Crystal record: RuCo2NiGe4 (Pm)

RuCo2NiGe4 was derived from PtNi3Ge4 (Pm; itself made from NiGe by substitution) by replacing 66.7% of the Ni by Co in an ordered pattern, then replacing Pt by Ru.

Structure relaxed by PBEsol in the program GPAW. Relaxed separately: the machine-learned potential MACE-MPA-0.

Computing times, on virtual CPUs of a shared Intel Xeon server
Method | k-points | One run
PBEsol (GPAW) | 7×11×6 | 5.7 min on 8 CPUs
MACE-MPA-0 | n/a | under 1 s on 1 CPU
One run is the wall time to compute the 8-atom cell from scratch, at fixed geometry with those k-points, plus any analysis of its bands, orbitals and charges, which differs between methods.

The density of states is a broadened average over interpolated bands, and can be 20% or more from the value at the Fermi level itself. The spins were started parallel, and another order may lie lower.

The crystal is monoclinic (Pm). Its primitive cell in extended XYZ format, in Å:
8
Lattice="0 -0.0151 5.6061 -3.0925 0 0 0 -6.1451 -0.0006" pbc="T T T"
Ni 0 -4.278 2.844
Co -1.546 -1.884 2.782
Co 0 -4.944 0.005
Ge 0 -0.397 3.843
Ge -1.546 -5.697 1.716
Ge 0 -2.738 1.119
Ge -1.546 -3.499 4.528
Ru -1.546 -1.203 5.584

Property | Method and value
Formation energy (eV/atom) | PBEsol gives −0.298, MACE-MPA-0 gives −0.235
Spin moment per atom (μB) | PBEsol gives 0.11
Volume per atom (Å³) | PBEsol gives 13.32, MACE-MPA-0 gives 13.94
Bulk modulus (GPa) | MACE-MPA-0 gives 141
Density of states at E_F (states/eV per atom) | PBEsol gives 0.47

It has no band gap in PBEsol.

At 0 K, MACE-MPA-0 finds no imaginary vibration in a supercell of 16 atoms.